Relaxed structures: Na2Se

In Na2Se, a fraction x of the Se atoms was replaced by O. Every composition used one cell of 12 atoms with 4 of these sites, and the atoms and the lattice relaxed.

Na8Se3O (Pm-3m), unstable to distortion according to a learned potential, relaxed in r2SCAN (VASP):
{"group": "Pm-3m", "cell": {"a": 6.474}, "sites": [["Na", "8g", 0.2322, 0.2322, 0.2322], ["O", "1a", 0, 0, 0], ["Se", "3c", 0, 0.5, 0.5]]}

Na8SeO3 (Pm-3m), unstable to distortion according to a learned potential, relaxed in r2SCAN (VASP):
{"group": "Pm-3m", "cell": {"a": 5.841}, "sites": [["Na", "8g", 0.2338, 0.2338, 0.2338], ["O", "3d", 0, 0, 0.5], ["Se", "1b", 0.5, 0.5, 0.5]]}

Na2O (Fm-3m), relaxed in r2SCAN (VASP):
{"group": "Fm-3m", "cell": {"a": 5.49}, "sites": [["Na", "8c", 0.25, 0.25, 0.25], ["O", "4a", 0, 0, 0]]}
